Relaxed structures: NiPt

The outermost plane of Pt on both faces of a (100) film of NiPt was replaced by Cu, Ru or Pd. The film has 8 atoms in its cell. They relaxed, at the in-plane lattice that an earlier step gave it.

A (100) film of NiPt, about 9 Å thick ({111} on the underlying cubic axes), spin-polarized, relaxed in PBE:
8
Lattice="2.7246 0 0 0 4.5299 0 0 0 19.6211" pbc="T T F"
Pt 0 3.138 6.508
Ni 1.362 0.832 6.623
Ni 0 0.1 8.711
Pt 1.362 2.316 8.752
Ni 0 1.724 10.91
Pt 1.362 4.038 10.869
Ni 1.362 0.992 12.998
Pt 0 3.216 13.114

A (100) film of NiPt, about 9 Å thick ({111} on the underlying cubic axes), with Cu for the outermost Pt, spin-polarized, relaxed in PBE:
8
Lattice="2.7246 0 0 0 4.5299 0 0 0 19.5976" pbc="T T F"
Cu 0 3.06 6.605
Ni 1.362 0.726 6.73
Ni 0 0.077 8.686
Pt 1.362 2.32 8.721
Ni 0 1.747 10.911
Pt 1.362 4.033 10.876
Ni 1.362 1.098 12.868
Cu 0 3.294 12.993

A (100) film of NiPt, about 9 Å thick ({111} on the underlying cubic axes), with Ru for the outermost Pt, spin-polarized, relaxed in PBE:
8
Lattice="2.7246 0 0 0 4.5299 0 0 0 19.5976" pbc="T T F"
Ni 1.362 0.783 6.619
Ru 0 3.117 6.583
Ni 0 0.08 8.644
Pt 1.362 2.31 8.725
Pt 1.362 4.043 10.873
Ni 0 1.744 10.954
Ni 1.362 1.04 12.978
Ru 0 3.237 13.015

A (100) film of NiPt, about 9 Å thick ({111} on the underlying cubic axes), with Pd for the outermost Pt, spin-polarized, relaxed in PBE:
8
Lattice="2.7246 0 0 0 4.5299 0 0 0 19.5976" pbc="T T F"
Pd 0 3.054 6.46
Ni 1.362 0.748 6.684
Ni 0 0.075 8.692
Pt 1.362 2.303 8.741
Ni 0 1.749 10.906
Pt 1.362 4.05 10.856
Ni 1.362 1.076 12.913
Pd 0 3.299 13.138
